Ga3AlNSb3 (P3m1)

Ga3AlNSb3 was modelled from Ga3AlAsSb3 (P3m1; itself made from GaSb by substitution) by replacing As by N.

The geometry is from PBE (VASP, 520 eV cutoff) under symmetry constraints. Values from the machine-learned potential SevenNet-l3i5 follow a separate relaxation.

Computing times, on virtual CPUs of a shared server
Method | k-points | One run
PBE (VASP) | 11×11×3 | 4.4 min on 1 CPU
SevenNet-l3i5 | n/a | under 1 s on 1 CPU
One run is the wall time to compute the 8-atom cell from scratch, at fixed geometry with those k-points, plus any analysis of its bands, orbitals and charges, which differs between methods.

A machine-learned potential finds that this structure, once disturbed, distorts and gains at least 167 meV per atom. The density of states is a broadened average over interpolated bands, and can be 20% or more from the value at the Fermi level itself.

data_Ga3AlNSb3
_symmetry_space_group_name_H-M 'P3m1'
_symmetry_Int_Tables_number 156
_cell_length_a 4.149
_cell_length_b 4.149
_cell_length_c 13.706
_cell_angle_alpha 90
_cell_angle_beta 90
_cell_angle_gamma 120
loop_
_atom_site_label
_atom_site_fract_x
_atom_site_fract_y
_atom_site_fract_z
Al1 0.3333 0.6667 0.4892
Ga1 0.6667 0.3333 0.2152
Ga2 0.3333 0.6667 0.0418
Ga3 0.6667 0.3333 0.7631
N1 0.3333 0.6667 0.183
Sb1 0.6667 0.3333 0.4139
Sb2 0.6667 0.3333 0.957
Sb3 0.3333 0.6667 0.6866

Property | Method and value
Formation energy (eV/atom) | PBE gives 0.125, SevenNet-l3i5 gives 0.084
Volume per atom (Å³) | PBE gives 25.55, SevenNet-l3i5 gives 25.13
Density of states at E_F (states/eV per atom) | PBE gives 0.21

It has no band gap in PBE.

At 0 K, SevenNet-l3i5 finds it unstable, with imaginary vibration at the zone centre (down to 161i cm⁻¹). In PBE it is unstable against its elements.